Relaxed structures: MgTiO3

One point defect at a time was put into MgTiO3: Ti-on-Mg antisite; Ti vacancy. The perfect cell has 40 atoms. Its lattice was held, and the atoms relaxed.

A neutral Ti-on-Mg antisite in MgTiO3 (R-3), 40-atom cell, spin-polarized, relaxed in PBEsol (VASP):
{"group": "R3", "cell": {"a": 10.101, "c": 13.853}, "sites": [["Mg", "3a", 0, 0, 0.644], ["Mg", "9b", 0.001, 0.4996, 0.3547], ["Mg", "9b", 0.0049, 0.5026, 0.6454], ["O", "9b", 0.0089, 0.3241, 0.5795], ["O", "9b", 0.0105, 0.8531, 0.2515], ["O", "9b", 0.0107, 0.8243, 0.5794], ["O", "9b", 0.0179, 0.678, 0.0879], ["O", "9b", 0.0191, 0.1769, 0.0869], ["O", "9b", 0.1583, 0.0112, 0.7526], ["O", "9b", 0.1638, 0.4881, 0.0844], ["O", "9b", 0.1758, 0.1556, 0.9128], ["Ti", "3a", 0, 0, 0.1459], ["Ti", "3a", 0, 0, 0.35], ["Ti", "3a", 0, 0, 0.8536], ["Ti", "9b", 0.1649, 0.831, 0.4788], ["Ti", "9b", 0.1665, 0.3335, 0.1883]]}

A neutral Ti vacancy in MgTiO3 (R-3), 40-atom cell, spin-polarized, relaxed in PBEsol (VASP):
{"group": "R3", "cell": {"a": 10.101, "c": 13.853}, "sites": [["Mg", "3a", 0, 0, 0.3389], ["Mg", "3a", 0, 0, 0.644], ["Mg", "9b", 0.0027, 0.4995, 0.6414], ["Mg", "9b", 0.0062, 0.5057, 0.3545], ["O", "9b", 0.0083, 0.3193, 0.5793], ["O", "9b", 0.0109, 0.8428, 0.2539], ["O", "9b", 0.012, 0.8273, 0.5784], ["O", "9b", 0.0162, 0.6739, 0.0896], ["O", "9b", 0.0231, 0.2123, 0.0852], ["O", "9b", 0.1566, 0.0122, 0.7544], ["O", "9b", 0.1566, 0.4812, 0.0835], ["O", "9b", 0.1755, 0.1532, 0.9165], ["Ti", "3a", 0, 0, 0.8566], ["Ti", "9b", 0.0015, 0.4979, 0.1462], ["Ti", "9b", 0.0084, 0.5098, 0.856]]}
